Relaxed structures: InOBr

A uniaxial stress strained InOBr along [010]. Positive strain is tensile. Indices refer to the conventional cell of the ordered crystal (Pmmn). The atoms and the rest of the lattice relaxed, so that the only stress is the imposed one.

InOBr (Pmmn), relaxed in PBE+D3(BJ) (VASP):
{"group": "Pmmn", "origin": 2, "cell": {"a": 3.661, "b": 4.097, "c": 8.684}, "sites": [["Br", "2b", 0.25, 0.75, 0.3423], ["In", "2a", 0.25, 0.25, 0.8838], ["O", "2b", 0.25, 0.75, 0.9618]]}

InOBr (Pmmn), relaxed in PBE+D2 (Quantum ESPRESSO):
{"group": "Pmmn", "origin": 2, "cell": {"a": 3.658, "b": 4.024, "c": 8.663}, "sites": [["Br", "2b", 0.25, 0.75, 0.345], ["In", "2a", 0.25, 0.25, 0.8808], ["O", "2b", 0.25, 0.75, 0.9621]]}

InOBr (Pmmn), relaxed in vdW-DF-cx (SIESTA):
{"group": "Pmmn", "origin": 2, "cell": {"a": 3.668, "b": 4.114, "c": 8.78}, "sites": [["Br", "2b", 0.25, 0.75, 0.3407], ["In", "2a", 0.25, 0.25, 0.8843], ["O", "2b", 0.25, 0.75, 0.9634]]}

InOBr (Pmmn), +1.5% uniaxial strain along [010], relaxed in PBE+D3(BJ) (VASP):
{"group": "Pmmn", "origin": 2, "cell": {"a": 3.644, "b": 4.159, "c": 8.646}, "sites": [["Br", "2b", 0.25, 0.75, 0.3426], ["In", "2a", 0.25, 0.25, 0.8853], ["O", "2b", 0.25, 0.75, 0.9606]]}

InOBr (Pmmn), +1.5% uniaxial strain along [010], relaxed in vdW-DF-cx (SIESTA):
{"group": "Pmmn", "origin": 2, "cell": {"a": 3.651, "b": 4.176, "c": 8.743}, "sites": [["Br", "2b", 0.25, 0.75, 0.341], ["In", "2a", 0.25, 0.25, 0.8857], ["O", "2b", 0.25, 0.75, 0.9619]]}

InOBr (Pmmn), +3% uniaxial strain along [010], relaxed in PBE+D3(BJ) (VASP):
{"group": "Pmmn", "origin": 2, "cell": {"a": 3.628, "b": 4.22, "c": 8.604}, "sites": [["Br", "2b", 0.25, 0.75, 0.3431], ["In", "2a", 0.25, 0.25, 0.8866], ["O", "2b", 0.25, 0.75, 0.9594]]}

InOBr (Pmmn), +3% uniaxial strain along [010], relaxed in vdW-DF-cx (SIESTA):
{"group": "Pmmn", "origin": 2, "cell": {"a": 3.636, "b": 4.237, "c": 8.699}, "sites": [["Br", "2b", 0.25, 0.75, 0.3415], ["In", "2a", 0.25, 0.25, 0.8869], ["O", "2b", 0.25, 0.75, 0.9606]]}

InOBr (Pmmn), +4.5% uniaxial strain along [010], relaxed in PBE+D3(BJ) (VASP):
{"group": "Pmmn", "origin": 2, "cell": {"a": 3.613, "b": 4.282, "c": 8.564}, "sites": [["Br", "2b", 0.25, 0.75, 0.3436], ["In", "2a", 0.25, 0.25, 0.8878], ["O", "2b", 0.25, 0.75, 0.9583]]}

InOBr (Pmmn), +4.5% uniaxial strain along [010], relaxed in PBE+D2 (Quantum ESPRESSO):
{"group": "Pmmn", "origin": 2, "cell": {"a": 3.615, "b": 4.205, "c": 8.546}, "sites": [["Br", "2b", 0.25, 0.75, 0.3462], ["In", "2a", 0.25, 0.25, 0.8848], ["O", "2b", 0.25, 0.75, 0.9592]]}

InOBr (Pmmn), +4.5% uniaxial strain along [010], relaxed in vdW-DF-cx (SIESTA):
{"group": "Pmmn", "origin": 2, "cell": {"a": 3.622, "b": 4.299, "c": 8.659}, "sites": [["Br", "2b", 0.25, 0.75, 0.3419], ["In", "2a", 0.25, 0.25, 0.8882], ["O", "2b", 0.25, 0.75, 0.9593]]}

InOBr (Pmmn), +4.5% uniaxial strain along [010], other dimensions held, relaxed in PBE+D3(BJ) (VASP):
{"group": "Pmmn", "origin": 2, "cell": {"a": 3.661, "b": 4.282, "c": 8.684}, "sites": [["Br", "2b", 0.25, 0.75, 0.3378], ["In", "2a", 0.25, 0.25, 0.8897], ["O", "2b", 0.25, 0.75, 0.96]]}

InOBr (Pmmn), +4.5% uniaxial strain along [010], other dimensions held, relaxed in vdW-DF-cx (SIESTA):
{"group": "Pmmn", "origin": 2, "cell": {"a": 3.668, "b": 4.299, "c": 8.78}, "sites": [["Br", "2b", 0.25, 0.75, 0.3359], ["In", "2a", 0.25, 0.25, 0.8901], ["O", "2b", 0.25, 0.75, 0.961]]}
